Relaxed structures: ZrMoO5

Hydrostatic pressure was applied to ZrMoO5. The atoms and the lattice relaxed at each pressure.

ZrMoO5 (I4mm), at 4 GPa, relaxed in PBEsol (GPAW):
{"group": "I4mm", "cell": {"a": 5.239, "c": 9.458}, "sites": [["Mo", "2a", 0, 0, 0.8029], ["O", "2a", 0, 0, 0.9908], ["O", "8c", 0.2387, 0.2387, 0.7519], ["Zr", "2a", 0, 0, 0.1989]]}

ZrMoO5 (I4mm), at 8 GPa, relaxed in PBEsol (GPAW):
{"group": "I4mm", "cell": {"a": 5.242, "c": 9.121}, "sites": [["Mo", "2a", 0, 0, 0.8013], ["O", "2a", 0, 0, 0.9942], ["O", "8c", 0.2375, 0.2375, 0.7495], ["Zr", "2a", 0, 0, 0.2067]]}

ZrMoO5 (I4mm), at 12 GPa, relaxed in PBEsol (GPAW):
{"group": "I4mm", "cell": {"a": 5.26, "c": 7.523}, "sites": [["Mo", "2a", 0, 0, 0.7895], ["O", "2a", 0, 0, 0.0146], ["O", "8c", 0.2386, 0.2386, 0.7294], ["Zr", "2a", 0, 0, 0.2785]]}
